Relaxed structures: TiVMnFe

Films of TiVMnFe with (110) faces were cut to different thicknesses. Each has the bulk's composition, and bare surfaces. The in-plane lattice was held at the bulk's, and all atoms relaxed.

The (110) surface of TiVMnFe (P4mm), 4.1 Å film, relaxed in PBEsol (Quantum ESPRESSO) (doubtful):
8
Lattice="5.7732 0 0 0 4.0623 0 0 0 15.0308" pbc="T T F"
Ti 4.324 0 6.426
V 1.43 0 6.579
Mn 0.073 2.031 6.679
Fe 2.833 2.031 6.703
Fe 2.833 0 8.328
Mn 0.073 0 8.351
V 1.43 2.031 8.451
Ti 4.324 2.031 8.605

The (110) surface of TiVMnFe (P4mm), 6.1 Å film, relaxed in PBEsol (Quantum ESPRESSO) (doubtful):
12
Lattice="5.7732 0 0 0 4.0623 0 0 0 17.0616" pbc="T T F"
Ti 4.316 0 6.381
V 1.43 0 6.591
Mn 0.093 2.031 6.605
Fe 2.818 2.031 6.654
Mn 0.041 0 8.531
Fe 2.867 0 8.531
V 1.425 2.031 8.531
Ti 4.332 2.031 8.531
Fe 2.818 2.031 10.407
V 1.43 0 10.471
Mn 0.093 2.031 10.457
Ti 4.316 0 10.68

The (110) surface of TiVMnFe (P4mm), 8.1 Å film, relaxed in PBEsol (Quantum ESPRESSO) (doubtful):
16
Lattice="5.7732 0 0 0 4.0623 0 0 0 19.0924" pbc="T T F"
Ti 4.329 0 6.377
V 1.436 0 6.589
Mn 0.111 2.031 6.622
Fe 2.81 2.031 6.678
Mn 0.043 0 8.517
Fe 2.846 0 8.533
V 1.419 2.031 8.519
Ti 4.325 2.031 8.499
V 1.419 0 10.574
Ti 4.325 0 10.593
Mn 0.043 2.031 10.575
Fe 2.846 2.031 10.559
Fe 2.81 0 12.414
Mn 0.111 0 12.47
V 1.436 2.031 12.503
Ti 4.329 2.031 12.715
